Orthorhombic Tl2VO3 from first principles

The starting structure is that of Tl2TiO3 (Pnma), with Ti replaced by V.

Method
VASP relaxed the atoms and the lattice in PBE+U, with PBE PAW potentials (O, V_pv, Tl_d), a 520 eV cutoff, Gaussian smearing of 0.05 eV, U = 3.25 eV on V d and 2×6×2 k-points along the computed cell's own vectors. r2SCAN was run once at that geometry, with no U, from the same starting spins. The spins are collinear and spin–orbit coupling is left out, so no moment has an orbital part. An atom's moment is the part within a sphere round it, so the atoms' moments needn't add up to the cell's. In a test, such moments on V to Ni lay typically 0.2 to 0.4 μB from measured ordered moments. In a test, a search of spin orders like the one below ended with antiparallel spins for three in four known antiferromagnets, and with parallel ones for seven in eight ferromagnets.

Computing times, on virtual CPUs of a shared Intel Xeon server
Method | k-points | Work | Runs | Total CPU time
PBE+U (VASP) | 2×6×2 | 1 cell of 24 atoms, relaxed | 10 | 8.1 h
r2SCAN (VASP) | 2×6×2 | 1 cell of 24 atoms, fixed geometry | 1 | 1.9 h
A total includes any relaxation, mostly from another method's geometry, and further runs for band edges, spin states, other properties or references, whose cells and meshes can differ.

The PBE+U formation energy is against the pure elements, each relaxed by the same method but with no U on V. It includes the fitted corrections of Wang et al. (2021) that the Materials Project uses: −0.687 eV for each O and −1.700 eV for each V. In a test on known compounds, such values lay typically 0.05 eV per atom from measured enthalpies, and over 0.18 in one case of ten. It doesn't show whether the crystal is stable against other compounds.

Results
Net spin moment of the 24-atom cell: PBE+U gives 4.00 μB, r2SCAN gives 4.00 μB
Formation energy: PBE+U gives −1.740 eV/atom
Volume: PBE+U gives 20.88 Å³ per atom

In PBE+U the state given has parallel spins, and a gap at the computed k-points. Its spins started with sizes of 3 μB on V. The crystal was first relaxed from a start with parallel spins, and two other patterns of signs were then tried at that geometry. The first state is the one given. The nearest other had antiparallel spins that cancel, and lay within 1 meV per atom of V of it, above or below. So small a difference leaves the true order open. The relaxation kept the symmetry of the atoms and their starting spins. Any distortions of under 0.02 Å were then averaged out.

Structure
The crystal is orthorhombic (Pnma). Its 24-atom cell in extended XYZ format, in Å:
24
Lattice="12.6615 0 0 0 3.9338 0 0 0 10.0623" pbc="T T T"
O 5.562 0.983 9.944
O 7.1 2.95 0.119
O 0.769 2.95 4.913
O 11.892 0.983 5.15
O 2.202 0.983 3.548
O 10.459 2.95 6.514
O 4.129 2.95 8.58
O 10.628 2.95 3.418
O 4.297 2.95 1.613
O 8.364 0.983 8.449
O 2.034 0.983 6.644
O 8.533 0.983 1.483
V 11.476 2.95 4.95
V 7.516 0.983 9.981
V 1.185 0.983 5.112
V 5.145 2.95 0.081
Tl 4.74 0.983 7.152
Tl 11.071 0.983 7.942
Tl 1.591 2.95 2.121
Tl 7.922 2.95 2.91
Tl 4.652 0.983 3.305
Tl 8.01 2.95 6.757
Tl 1.679 2.95 8.336
Tl 10.983 0.983 1.726

Spin moments in μB, in the same order of atoms:
PBE+U: −0.02 −0.02 −0.02 −0.02 −0.01 −0.01 −0.01 −0.06 −0.06 −0.06 −0.06 −0.01 1.05 1.05 1.05 1.05 0.00 0.00 0.00 0.00 0.00 0.00 0.00 0.00
r2SCAN: −0.02 −0.02 −0.02 −0.02 −0.01 −0.01 −0.01 −0.07 −0.07 −0.07 −0.07 −0.01 1.02 1.02 1.02 1.02 0.00 0.00 0.00 0.00 0.00 0.00 0.00 0.00